Relaxed structures: KSrCO3F

Biaxial strain was applied to KSrCO3F in the (0001) plane. Positive strain is tensile. The atoms and the rest of the lattice relaxed, so that the only stress is the imposed one.

KSrCO3F (P-6m2), relaxed in r2SCAN (VASP):
{"group": "P-6m2", "cell": {"a": 5.252, "c": 4.716}, "sites": [["C", "1b", 0, 0, 0.5], ["F", "1c", "1/3", "2/3", 0], ["K", "1e", "2/3", "1/3", 0], ["O", "3k", 0.2847, 0.1424, 0.5], ["Sr", "1d", "1/3", "2/3", 0.5]]}

KSrCO3F (P-6m2), relaxed in AM05 (Quantum ESPRESSO):
{"group": "P-6m2", "cell": {"a": 5.275, "c": 4.72}, "sites": [["C", "1b", 0, 0, 0.5], ["F", "1c", "1/3", "2/3", 0], ["K", "1e", "2/3", "1/3", 0], ["O", "3k", 0.2841, 0.1421, 0.5], ["Sr", "1d", "1/3", "2/3", 0.5]]}

KSrCO3F (P-6m2), relaxed in LDA (SIESTA):
{"group": "P-6m2", "cell": {"a": 5.112, "c": 4.6}, "sites": [["C", "1b", 0, 0, 0.5], ["F", "1c", "1/3", "2/3", 0], ["K", "1e", "2/3", "1/3", 0], ["O", "3k", 0.2935, 0.1468, 0.5], ["Sr", "1d", "1/3", "2/3", 0.5]]}

KSrCO3F (P-6m2), -1% biaxial strain in the (0001) plane, relaxed in r2SCAN (VASP):
{"group": "P-6m2", "cell": {"a": 5.2, "c": 4.732}, "sites": [["C", "1b", 0, 0, 0.5], ["F", "1c", "1/3", "2/3", 0], ["K", "1e", "2/3", "1/3", 0], ["O", "3k", 0.2873, 0.1437, 0.5], ["Sr", "1d", "1/3", "2/3", 0.5]]}

KSrCO3F (P-6m2), -1% biaxial strain in the (0001) plane, relaxed in AM05 (Quantum ESPRESSO):
{"group": "P-6m2", "cell": {"a": 5.221, "c": 4.739}, "sites": [["C", "1b", 0, 0, 0.5], ["F", "1c", "1/3", "2/3", 0], ["K", "1e", "2/3", "1/3", 0], ["O", "3k", 0.2868, 0.1434, 0.5], ["Sr", "1d", "1/3", "2/3", 0.5]]}

KSrCO3F (P-6m2), -1% biaxial strain in the (0001) plane, relaxed in LDA (SIESTA):
{"group": "P-6m2", "cell": {"a": 5.061, "c": 4.615}, "sites": [["C", "1b", 0, 0, 0.5], ["F", "1c", "1/3", "2/3", 0], ["K", "1e", "2/3", "1/3", 0], ["O", "3k", 0.2961, 0.1481, 0.5], ["Sr", "1d", "1/3", "2/3", 0.5]]}

KSrCO3F (P-6m2), -2% biaxial strain in the (0001) plane, relaxed in r2SCAN (VASP):
{"group": "P-6m2", "cell": {"a": 5.147, "c": 4.75}, "sites": [["C", "1b", 0, 0, 0.5], ["F", "1c", "1/3", "2/3", 0], ["K", "1e", "2/3", "1/3", 0], ["O", "3k", 0.29, 0.145, 0.5], ["Sr", "1d", "1/3", "2/3", 0.5]]}

KSrCO3F (P-6m2), -2% biaxial strain in the (0001) plane, relaxed in AM05 (Quantum ESPRESSO):
{"group": "P-6m2", "cell": {"a": 5.169, "c": 4.758}, "sites": [["C", "1b", 0, 0, 0.5], ["F", "1c", "1/3", "2/3", 0], ["K", "1e", "2/3", "1/3", 0], ["O", "3k", 0.2895, 0.1447, 0.5], ["Sr", "1d", "1/3", "2/3", 0.5]]}

KSrCO3F (P-6m2), -2% biaxial strain in the (0001) plane, relaxed in LDA (SIESTA):
{"group": "P-6m2", "cell": {"a": 5.01, "c": 4.631}, "sites": [["C", "1b", 0, 0, 0.5], ["F", "1c", "1/3", "2/3", 0], ["K", "1e", "2/3", "1/3", 0], ["O", "3k", 0.2988, 0.1494, 0.5], ["Sr", "1d", "1/3", "2/3", 0.5]]}

KSrCO3F (P-6m2), -3% biaxial strain in the (0001) plane, relaxed in r2SCAN (VASP):
{"group": "P-6m2", "cell": {"a": 5.095, "c": 4.769}, "sites": [["C", "1b", 0, 0, 0.5], ["F", "1c", "1/3", "2/3", 0], ["K", "1e", "2/3", "1/3", 0], ["O", "3k", 0.2927, 0.1463, 0.5], ["Sr", "1d", "1/3", "2/3", 0.5]]}

KSrCO3F (P-6m2), -3% biaxial strain in the (0001) plane, relaxed in AM05 (Quantum ESPRESSO):
{"group": "P-6m2", "cell": {"a": 5.116, "c": 4.778}, "sites": [["C", "1b", 0, 0, 0.5], ["F", "1c", "1/3", "2/3", 0], ["K", "1e", "2/3", "1/3", 0], ["O", "3k", 0.2921, 0.1461, 0.5], ["Sr", "1d", "1/3", "2/3", 0.5]]}

KSrCO3F (P-6m2), -3% biaxial strain in the (0001) plane, relaxed in LDA (SIESTA):
{"group": "P-6m2", "cell": {"a": 4.959, "c": 4.649}, "sites": [["C", "1b", 0, 0, 0.5], ["F", "1c", "1/3", "2/3", 0], ["K", "1e", "2/3", "1/3", 0], ["O", "3k", 0.3015, 0.1507, 0.5], ["Sr", "1d", "1/3", "2/3", 0.5]]}

KSrCO3F (P-6m2), -3% biaxial strain in the (0001) plane, other dimensions held, relaxed in r2SCAN (VASP):
{"group": "P-6m2", "cell": {"a": 5.095, "c": 4.716}, "sites": [["C", "1b", 0, 0, 0.5], ["F", "1c", "1/3", "2/3", 0], ["K", "1e", "2/3", "1/3", 0], ["O", "3k", 0.2926, 0.1463, 0.5], ["Sr", "1d", "1/3", "2/3", 0.5]]}

KSrCO3F (P-6m2), -3% biaxial strain in the (0001) plane, other dimensions held, relaxed in AM05 (Quantum ESPRESSO):
{"group": "P-6m2", "cell": {"a": 5.116, "c": 4.72}, "sites": [["C", "1b", 0, 0, 0.5], ["F", "1c", "1/3", "2/3", 0], ["K", "1e", "2/3", "1/3", 0], ["O", "3k", 0.2921, 0.1461, 0.5], ["Sr", "1d", "1/3", "2/3", 0.5]]}

KSrCO3F (P-6m2), -3% biaxial strain in the (0001) plane, other dimensions held, relaxed in LDA (SIESTA):
{"group": "P-6m2", "cell": {"a": 4.959, "c": 4.6}, "sites": [["C", "1b", 0, 0, 0.5], ["F", "1c", "1/3", "2/3", 0], ["K", "1e", "2/3", "1/3", 0], ["O", "3k", 0.3014, 0.1507, 0.5], ["Sr", "1d", "1/3", "2/3", 0.5]]}
